Relaxed structures: Cu2InAlSe4

One point defect at a time was put into Cu2InAlSe4: Al vacancy; In vacancy. The perfect cell has 32 atoms. Its lattice was held, and the atoms relaxed.

A neutral Al vacancy in Cu2InAlSe4 (P-3m1), 32-atom cell, relaxed in PBE (VASP):
{"group": "P-3m1", "cell": {"a": 7.912, "c": 14.751}, "sites": [["Al", "3e", 0, 0.5, 0], ["Cu", "2d", "1/3", "2/3", 0.7562], ["Cu", "6i", 0.2194, 0.4388, 0.2423], ["In", "1b", 0, 0, 0.5], ["In", "3f", 0, 0.5, 0.5], ["Se", "2d", "1/3", "2/3", 0.6042], ["Se", "2d", "1/3", "2/3", 0.9081], ["Se", "6i", 0.17, 0.34, 0.3944], ["Se", "6i", 0.1759, 0.3518, 0.092]]}

A neutral In vacancy in Cu2InAlSe4 (P-3m1), 32-atom cell, spin-polarized, relaxed in PBE (VASP):
{"group": "P-3m1", "cell": {"a": 7.912, "c": 14.751}, "sites": [["Al", "1a", 0, 0, 0], ["Al", "3e", 0, 0.5, 0], ["Cu", "2d", "1/3", "2/3", 0.756], ["Cu", "6i", 0.2124, 0.4248, 0.2452], ["In", "3f", 0, 0.5, 0.5], ["Se", "2d", "1/3", "2/3", 0.6038], ["Se", "2d", "1/3", "2/3", 0.9089], ["Se", "6i", 0.1641, 0.3283, 0.3935], ["Se", "6i", 0.1708, 0.3417, 0.0903]]}
